Crystal record: MoNi3 (P63/mmc)

This crystal was built from MoCo3 (P63/mmc) by replacing Co by Ni.

Structure relaxed by r2SCAN in the program VASP. Relaxed separately: PBEsol (VASP) and the machine-learned potential MACE-MPA-0.

Computing times, on virtual CPUs of a shared Intel Xeon server
Method | k-points | One run
r2SCAN (VASP) | 8×8×9 | not given
r2SCAN (GPAW) | 8×8×9 | 3.1 min on 8 CPUs
PBEsol (VASP) | 8×8×9 | not given
TPSS (VASP) | 8×8×9 | not given
TM (VASP) | 8×8×9 | not given
MACE-MPA-0 | n/a | under 1 s on 1 CPU
One run is the wall time to compute the 8-atom cell from scratch, at fixed geometry with those k-points, plus any analysis of its bands, orbitals and charges, which differs between methods.

The properties listed below are for a state with no moment on Ni. The density of states is a broadened average over interpolated bands, and can be 20% or more from the value at the Fermi level itself.

The crystal is hexagonal (P63/mmc). Its primitive cell in extended XYZ format, in Å:
8
Lattice="5.0319 0 0 -2.5159 4.3577 0 0 0 4.2369" pbc="T T T"
Ni 2.516 2.907 1.059
Ni 0 1.451 3.178
Ni -1.26 3.632 3.178
Ni 3.776 0.725 1.059
Ni 1.256 0.725 1.059
Ni 1.26 3.632 3.178
Mo 0 2.905 1.059
Mo 2.516 1.453 3.178

At 0 K, MACE-MPA-0 finds no imaginary vibration in a supercell of 64 atoms.

Property | Method and value
Formation energy (eV/atom) | r2SCAN gives 0.007, PBEsol gives −0.061, MACE-MPA-0 gives −0.054
Volume per atom (Å³) | r2SCAN gives 11.61, PBEsol gives 11.47, MACE-MPA-0 gives 12.02
Bulk modulus (GPa) | MACE-MPA-0 gives 205
Density of states at E_F (states/eV per atom) | r2SCAN gives 0.99, PBEsol gives 1.05

It has no band gap in r2SCAN, and the states at the Fermi level are mainly Ni d and Mo d.

A sample of this composition has been made, with a cell that fits Fm-3m (quoted by Müller et al., 2026).